Relaxed structures: MgPd

Films of MgPd with (110) faces were cut to different thicknesses. Each has the bulk's composition, and bare surfaces. The in-plane lattice was held at the bulk's, and all atoms relaxed.

The (110) surface of MgPd (Pm-3m), 4.5 Å film, relaxed in PBE (VASP):
4
Lattice="3.1844 0 0 0 4.5034 0 0 0 15.252" pbc="T T F"
Mg 0 2.252 6.354
Pd 1.592 0 6.707
Pd 1.592 2.252 8.545
Mg 0 0 8.898

The (110) surface of MgPd (Pm-3m), 6.8 Å film, relaxed in PBE (VASP):
6
Lattice="3.1844 0 0 0 4.5034 0 0 0 17.504" pbc="T T F"
Mg 0 2.252 6.431
Pd 1.592 0 6.627
Mg 0 0 8.752
Pd 1.592 2.252 8.752
Pd 1.592 0 10.877
Mg 0 2.252 11.073

The (110) surface of MgPd (Pm-3m), 9.0 Å film, relaxed in PBE (VASP):
8
Lattice="3.1844 0 0 0 4.5034 0 0 0 19.756" pbc="T T F"
Mg 0 2.252 6.399
Pd 1.592 0 6.662
Pd 1.592 2.252 8.7
Mg 0 0 8.809
Mg 0 2.252 10.947
Pd 1.592 0 11.056
Pd 1.592 2.252 13.094
Mg 0 0 13.357

The (110) surface of MgPd (Pm-3m), 11.3 Å film, relaxed in PBE (VASP):
10
Lattice="3.1844 0 0 0 4.5034 0 0 0 22.008" pbc="T T F"
Mg 0 2.252 6.41
Pd 1.592 0 6.648
Pd 1.592 2.252 8.729
Mg 0 0 8.782
Pd 1.592 0 11.004
Mg 0 2.252 11.004
Mg 0 0 13.226
Pd 1.592 2.252 13.279
Pd 1.592 0 15.36
Mg 0 2.252 15.598
